Crystal record: Sn2ZrHfO6 (Pmm2)

This crystal was built from Ge2ZrTiO6 (Pmm2; itself made from PbTiO3 by substitution) by replacing Ti by Hf, then replacing Ge by Sn.

The geometry is from r2SCAN (VASP, 520 eV cutoff) under symmetry constraints. Single-point runs followed with the hybrid HSE06@PBE (GPAW). Values from PBEsol (GPAW) and the machine-learned potential MACE-MPA-0 follow a separate relaxation.

Computing times, on virtual CPUs of a shared AMD EPYC server
Method | k-points | One run
r2SCAN (VASP) | 7×4×6 | not given
PBEsol (GPAW) | 7×4×6 | 2.8 min on 8 CPUs
LAK (VASP) | 7×4×6 | not given
HSE06@PBE (GPAW) | 4×2×4 | 6.7 min on 4 CPUs
MACE-MPA-0 | n/a | under 1 s on 1 CPU
One run is the wall time to compute the 10-atom cell from scratch, at fixed geometry with those k-points, plus any analysis of its bands, orbitals and charges, which differs between methods.

A machine-learned potential finds that this structure, once disturbed, distorts and gains at least 29 meV per atom.

The crystal is orthorhombic (Pmm2). Its primitive cell in extended XYZ format, in Å:
10
Lattice="4.075 0 0 0 8.155 0 0 0 4.2833" pbc="T T T"
O 2.037 6.098 2.274
O 0 0 2.287
O 2.037 0 4.175
O 2.037 2.057 2.274
O 0 4.078 2.262
O 2.037 4.078 4.193
Hf 2.037 4.078 1.847
Sn 0 6.104 3.607
Sn 0 2.051 3.607
Zr 2.037 0 1.828

Hf has 6 O at 1.94 to 2.35 Å; Zr has 6 O at 1.94 to 2.35 Å; Sn has 4 O at 2.43 to 2.44 Å.

At 0 K, MACE-MPA-0 finds it unstable, with imaginary vibration at the zone centre (down to 93i cm⁻¹).

Method | Band gap (eV) | Formation energy (eV/atom) | Volume per atom (Å³) | Harmonic-mean electron mass (m_e)
r2SCAN | 1.64 | −2.683 | 14.23 | 0.331
HSE06@PBE | 2.20 | n/a | n/a | n/a
PBEsol | 1.27 | −2.496 | 14.08 | 0.333
MACE-MPA-0 | n/a | −2.600 | 14.97 | n/a

In r2SCAN the gap is indirect; the valence edge is mainly O p and Sn s; the conduction edge is mainly Sn p.